Hf5N5S2 (C2/m)

Hf5N5S2 was built from Hf5N5O2 (C2/m) by replacing O by S.

Method
The geometry is from r2SCAN (VASP, 520 eV cutoff) under symmetry constraints. Values from PBE (VASP) and the machine-learned potential SevenNet-l3i5 follow a separate relaxation.

Computing times, on virtual CPUs of a shared server
Method | k-points | One run
r2SCAN (VASP) | 10×10×4 | not given
r2SCAN (GPAW) | 10×10×4 | 33 min on 8 CPUs
PBE (VASP) | 10×10×4 | not given
SCAN (VASP) | 10×10×4 | not given
SevenNet-l3i5 | n/a | under 1 s on 1 CPU
One run is the wall time to compute the 12-atom cell from scratch, at fixed geometry with those k-points, plus any analysis of its bands, orbitals and charges, which differs between methods.

The formation energy's elemental references include the S8 molecule. The density of states is a broadened average over interpolated bands, and can be 20% or more from the value at the Fermi level itself.

Structure
The crystal is monoclinic (C2/m). Its primitive cell in extended XYZ format, in Å:
12
Lattice="-1.5378 -5.4211 -0.3233 1.5378 -5.4211 -0.3233 0 3.0927 10.4255" pbc="T T T"
N 0 -3.875 4.889
N 0 -6.563 0.671
N 0 -6.681 3.457
N 0 -1.068 6.322
N 0 -1.187 9.108
S 0 1.687 8.187
S 0 -9.436 1.592
Hf 0 0.177 4.569
Hf 0 -5.744 7.515
Hf 0 -2.005 2.264
Hf 0 -7.927 5.21
Hf 0 0 0

Properties
Method | Formation energy (eV/atom) | Volume per atom (Å³) | Bulk modulus (GPa) | Density of states within 0.4 eV of E_F (states/eV per atom)
r2SCAN | −1.869 | 14.23 | n/a | 0.09
PBE | −1.596 | 14.44 | n/a | 0.10
SevenNet-l3i5 | −1.611 | 14.50 | 156 | n/a

It has no band gap in r2SCAN, and the states at the Fermi level are mainly Hf d.

Stability
At 0 K, SevenNet-l3i5 finds no imaginary vibration in a supercell of 48 atoms.